Relaxed structures: HfZrTi2N4

One point defect at a time was put into HfZrTi2N4: N vacancy (next to 2 Hf, 3 Ti and 1 Zr); Zr vacancy; Hf vacancy. The perfect cell has 32 atoms. Its lattice was held, and the atoms relaxed.

HfZrTi2N4 (C2/m), relaxed in r2SCAN:
{"group": "C2/m", "cell": {"a": 10.27, "b": 3.126, "c": 5.416, "beta": 100.15}, "sites": [["Hf", "2a", 0, 0, 0], ["N", "4i", 0.13, 0.5, 0.8814], ["N", "4i", 0.132, 0, 0.3725], ["Ti", "4i", 0.2495, 0, 0.7481], ["Zr", "2d", 0, 0.5, 0.5]]}

A neutral N vacancy (next to 2 Hf, 3 Ti and 1 Zr) in HfZrTi2N4 (C2/m), 32-atom cell, relaxed in r2SCAN:
31
Lattice="-4.1909 -1.563 -5.3232 -5.1348 4.6891 0.0101 6.0788 1.563 -5.3433" pbc="T T T"
N 0.434 1.559 -10.036
Ti -0.959 3.053 -9.273
N -2.25 1.553 -8.675
N -2.22 4.688 -8.69
Zr 1.42 1.556 -8.009
Zr -3.714 3.134 -7.972
N -0.065 0.008 -7.307
N -0.063 3.118 -7.326
Ti -6.554 3.119 -6.755
Ti -1.403 1.573 -6.668
Ti -1.414 4.683 -6.689
N 2.388 1.564 -5.962
N -2.718 3.124 -5.956
N -2.713 -0.01 -5.942
Hf 0.929 3.134 -5.35
Hf -4.175 -1.558 -5.319
Hf 0.976 0.013 -5.334
Hf -4.162 1.537 -5.339
N -0.499 1.568 -4.696
N -0.5 4.691 -4.696
Ti 3.293 1.564 -3.988
Ti -1.868 3.113 -3.982
Ti -1.912 0.083 -3.949
N -3.184 1.561 -3.325
N -3.176 4.703 -3.343
Zr 0.471 1.57 -2.659
Zr -4.648 3.121 -2.646
N -1.001 0 -1.977
N -1.016 3.129 -1.991
Ti -2.333 1.561 -1.348
N -3.665 3.137 -0.618

A neutral N vacancy (next to 2 Hf, 3 Ti and 1 Zr) in HfZrTi2N4 (C2/m), 32-atom cell, relaxed in PBEsol:
31
Lattice="-4.1702 -1.5513 -5.2841 -5.1068 4.6541 0.0077 6.0432 1.5513 -5.2996" pbc="T T T"
N 0.417 1.552 -9.957
Ti -0.967 3.023 -9.206
N -2.236 1.542 -8.603
N -2.206 4.654 -8.618
Zr 1.405 1.546 -7.948
Zr -3.698 3.111 -7.916
N -0.071 0.004 -7.252
N -0.071 3.097 -7.279
Ti -6.527 3.102 -6.708
Ti -1.394 1.558 -6.614
Ti -1.405 4.646 -6.638
N -2.691 -0.009 -5.9
N 2.384 1.551 -5.919
N -2.703 3.101 -5.912
Hf 0.976 0.021 -5.295
Hf -4.135 1.52 -5.305
Hf -9.263 3.106 -5.271
Hf 0.921 3.111 -5.306
N -0.51 1.551 -4.659
N -0.514 4.656 -4.659
Ti 3.274 1.552 -3.956
Ti -1.854 3.091 -3.952
Ti -1.909 0.086 -3.915
N -3.169 1.553 -3.3
N -3.16 4.663 -3.315
Zr 0.467 1.558 -2.642
Zr -4.617 3.096 -2.613
N -1 -0.003 -1.972
N -1.016 3.109 -1.974
Ti -2.323 1.548 -1.333
N -3.633 3.115 -0.616

A neutral Zr vacancy in HfZrTi2N4 (C2/m), 32-atom cell, relaxed in r2SCAN:
{"group": "P-1", "cell": {"a": 6.953, "b": 6.954, "c": 8.243, "alpha": 114.68, "beta": 90.52, "gamma": 107.0}, "sites": [["Hf", "2i", 0.1207, 0.7577, 0.1342], ["Hf", "2i", 0.3686, 0.2433, 0.3825], ["N", "2i", 0.0389, 0.4361, 0.1566], ["N", "2i", 0.091, 0.3227, 0.4606], ["N", "2i", 0.1637, 0.1885, 0.7958], ["N", "2i", 0.2141, 0.0673, 0.0952], ["N", "2i", 0.2933, 0.9342, 0.4052], ["N", "2i", 0.3393, 0.8142, 0.7139], ["N", "2i", 0.4096, 0.6835, 0.036], ["N", "2i", 0.4635, 0.5646, 0.3434], ["Ti", "2i", 0.0604, 0.8727, 0.7984], ["Ti", "2i", 0.1881, 0.648, 0.443], ["Ti", "2i", 0.3171, 0.3895, 0.076], ["Ti", "2i", 0.4148, 0.1181, 0.6861], ["Zr", "1d", 0.5, 0, 0], ["Zr", "2i", 0.2396, 0.4891, 0.7426]]}

A neutral Zr vacancy in HfZrTi2N4 (C2/m), 32-atom cell, relaxed in PBEsol:
{"group": "P-1", "cell": {"a": 6.908, "b": 6.909, "c": 8.186, "alpha": 114.75, "beta": 90.4, "gamma": 107.1}, "sites": [["Hf", "2i", 0.1209, 0.7565, 0.133], ["Hf", "2i", 0.3685, 0.2438, 0.3813], ["N", "2i", 0.0393, 0.4356, 0.158], ["N", "2i", 0.0895, 0.322, 0.461], ["N", "2i", 0.1635, 0.1867, 0.7939], ["N", "2i", 0.2128, 0.0677, 0.0937], ["N", "2i", 0.2928, 0.9343, 0.4066], ["N", "2i", 0.3384, 0.8147, 0.7131], ["N", "2i", 0.4108, 0.6836, 0.0367], ["N", "2i", 0.4626, 0.5659, 0.3434], ["Ti", "2i", 0.061, 0.873, 0.8009], ["Ti", "2i", 0.1877, 0.6452, 0.4416], ["Ti", "2i", 0.3172, 0.387, 0.074], ["Ti", "2i", 0.4174, 0.1196, 0.6865], ["Zr", "1d", 0.5, 0, 0], ["Zr", "2i", 0.2414, 0.4901, 0.7436]]}

A neutral Hf vacancy in HfZrTi2N4 (C2/m), 32-atom cell, relaxed in r2SCAN:
{"group": "P-1", "cell": {"a": 6.953, "b": 6.954, "c": 8.243, "alpha": 114.68, "beta": 90.52, "gamma": 107.0}, "sites": [["Hf", "1f", 0.5, 0, 0.5], ["Hf", "2i", 0.2388, 0.4882, 0.2424], ["N", "2i", 0.0362, 0.4343, 0.6616], ["N", "2i", 0.0903, 0.3247, 0.9651], ["N", "2i", 0.1673, 0.1917, 0.2933], ["N", "2i", 0.2163, 0.0686, 0.5893], ["N", "2i", 0.2949, 0.9324, 0.909], ["N", "2i", 0.3374, 0.8138, 0.2185], ["N", "2i", 0.4115, 0.6847, 0.5313], ["N", "2i", 0.4664, 0.5649, 0.8381], ["Ti", "2i", 0.0593, 0.8739, 0.2995], ["Ti", "2i", 0.1874, 0.6474, 0.9427], ["Ti", "2i", 0.3156, 0.3867, 0.5756], ["Ti", "2i", 0.4143, 0.117, 0.1843], ["Zr", "2i", 0.1217, 0.7577, 0.6346], ["Zr", "2i", 0.3679, 0.2426, 0.8823]]}

A neutral Hf vacancy in HfZrTi2N4 (C2/m), 32-atom cell, relaxed in PBEsol:
{"group": "P-1", "cell": {"a": 6.908, "b": 6.909, "c": 8.186, "alpha": 114.75, "beta": 90.4, "gamma": 107.1}, "sites": [["Hf", "1f", 0.5, 0, 0.5], ["Hf", "2i", 0.2403, 0.4888, 0.243], ["N", "2i", 0.0371, 0.434, 0.6624], ["N", "2i", 0.0888, 0.3235, 0.9648], ["N", "2i", 0.1665, 0.1893, 0.2917], ["N", "2i", 0.2146, 0.0685, 0.5888], ["N", "2i", 0.2941, 0.9327, 0.9098], ["N", "2i", 0.3367, 0.8141, 0.2173], ["N", "2i", 0.4125, 0.6844, 0.5324], ["N", "2i", 0.4652, 0.5662, 0.8388], ["Ti", "2i", 0.06, 0.8742, 0.3015], ["Ti", "2i", 0.1877, 0.6449, 0.9415], ["Ti", "2i", 0.3157, 0.3854, 0.5738], ["Ti", "2i", 0.4173, 0.1186, 0.1852], ["Zr", "2i", 0.1216, 0.7562, 0.633], ["Zr", "2i", 0.3683, 0.2433, 0.8811]]}
